Relaxed structures: WCo2Ga

In WCo2Ga, a fraction x of the Co atoms was replaced by Mn. Every composition used one cell of 8 atoms with 4 of these sites, and the atoms and the lattice relaxed.

WCo2Ga (P4/mmm), relaxed in PBEsol (our DFT code):
{"group": "P4/mmm", "cell": {"a": 2.697, "c": 6.621}, "sites": [["Co", "2g", 0, 0, 0.2666], ["Ga", "1d", 0.5, 0.5, 0.5], ["W", "1c", 0.5, 0.5, 0]]}

WCo2Ga (P4/mmm), relaxed in AM05 (VASP):
{"group": "P4/mmm", "cell": {"a": 2.695, "c": 6.603}, "sites": [["Co", "2g", 0, 0, 0.2666], ["Ga", "1d", 0.5, 0.5, 0.5], ["W", "1c", 0.5, 0.5, 0]]}

WCo2Ga (P4/mmm), relaxed in SG4 (VASP):
{"group": "P4/mmm", "cell": {"a": 2.701, "c": 6.621}, "sites": [["Co", "2g", 0, 0, 0.2666], ["Ga", "1d", 0.5, 0.5, 0.5], ["W", "1c", 0.5, 0.5, 0]]}

WCo2Ga (P4/mmm), relaxed in HSE06 (our DFT code):
{"group": "P4/mmm", "cell": {"a": 2.691, "c": 6.628}, "sites": [["Co", "2g", 0, 0, 0.2694], ["Ga", "1d", 0.5, 0.5, 0.5], ["W", "1c", 0.5, 0.5, 0]]}

WMnCoGa (I4/mmm), relaxed in AM05 (VASP):
{"group": "I4/mmm", "cell": {"a": 4.06, "c": 11.891}, "sites": [["Co", "4e", 0, 0, 0.3639], ["Ga", "4d", 0, 0.5, 0.25], ["Mn", "4e", 0, 0, 0.1235], ["W", "4c", 0, 0.5, 0]]}

WMnCoGa (I4/mmm), relaxed in SG4 (VASP):
{"group": "I4/mmm", "cell": {"a": 4.072, "c": 11.909}, "sites": [["Co", "4e", 0, 0, 0.364], ["Ga", "4d", 0, 0.5, 0.25], ["Mn", "4e", 0, 0, 0.1235], ["W", "4c", 0, 0.5, 0]]}

WMnCoGa (I4/mmm), relaxed in r2SCAN (our DFT code):
{"group": "I4/mmm", "cell": {"a": 4.089, "c": 11.893}, "sites": [["Co", "4e", 0, 0, 0.3649], ["Ga", "4d", 0, 0.5, 0.25], ["Mn", "4e", 0, 0, 0.1231], ["W", "4c", 0, 0.5, 0]]}

WMnCoGa (I4/mmm), relaxed in HSE06 (our DFT code):
{"group": "I4/mmm", "cell": {"a": 4.113, "c": 11.699}, "sites": [["Co", "4e", 0, 0, 0.3694], ["Ga", "4d", 0, 0.5, 0.25], ["Mn", "4e", 0, 0, 0.1237], ["W", "4c", 0, 0.5, 0]]}

W2Mn3CoGa2 (I4mm), relaxed in r2SCAN (our DFT code):
{"group": "I4mm", "cell": {"a": 4.191, "c": 11.447}, "sites": [["Co", "2a", 0, 0, 0.3715], ["Ga", "4b", 0, 0.5, 0.2502], ["Mn", "2a", 0, 0, 0.1253], ["Mn", "2a", 0, 0, 0.6212], ["Mn", "2a", 0, 0, 0.8766], ["W", "4b", 0, 0.5, 0.0025]]}
